Computed properties of MgHg2Zn3Se6 (P31m)

This crystal was modelled from MgZnSe2 (P3m1; itself made from MgZnO2 by substitution) by replacing 66.7% of the Mg by Cd in an ordered pattern, then replacing Cd by Hg.

LDA: plane-wave DFT (our DFT code), gave the structure
HSE06: hybrid DFT (our DFT code), at the LDA geometry
PET-OMat-S+D3(BJ): machine-learned potential, relaxed for itself
PBE: plane-wave DFT (VASP), at the LDA geometry

Computing times, on virtual CPUs of a shared Intel Xeon (Granite Rapids) server
Method | k-points | One run
LDA (our DFT code) | 4×4×4 | 92 s on 1 CPU
PBE (VASP) | 4×4×4 | not given
HSE06 (our DFT code) | 2×2×2 | 4 min on 1 CPU
PET-OMat-S+D3(BJ) | n/a | under 1 s on 1 CPU
One run is the wall time to compute the 12-atom cell from scratch, at fixed geometry with those k-points, plus any analysis of its bands, orbitals and charges, which differs between methods.

Spin-orbit coupling is left out of the properties listed below, though the crystal holds Hg.

Trigonal, P31m (No. 157), with a = 7.027 Å, c = 6.767 Å
Hg 2b (1/3, 2/3, 0.515)
Mg 1a (0, 0, 0.511)
Zn 3c (0, 0.3310, 0.004)
Se 2b (1/3, 2/3, 0.899), 1a (0, 0, 0.887), 3c (0, 0.3240, 0.360)

Mg has 4 Se at 2.50 to 2.54 Å; Zn has 4 Se at 2.41 to 2.46 Å; Hg has 4 Se at 2.60 Å.

Property | Method and value
Band gap (eV) | LDA gives 0.48, HSE06 gives 1.70, PBE gives 0.71
Formation energy (eV/atom) | LDA gives −0.572, PET-OMat-S+D3(BJ) gives −0.555
Volume per atom (Å³) | LDA gives 24.12, PET-OMat-S+D3(BJ) gives 25.33
Bulk modulus (GPa) | PET-OMat-S+D3(BJ) gives 54
Harmonic-mean electron mass (m_e) | LDA gives 0.060, PBE gives 0.080
Harmonic-mean hole mass (m_e) | LDA gives 0.16, PBE gives 0.22

In LDA the gap is direct; the valence edge is mainly Se p; the conduction edge is mainly Zn s and Se s.

At 0 K, PET-OMat-S+D3(BJ) finds no imaginary vibration in a supercell of 24 atoms.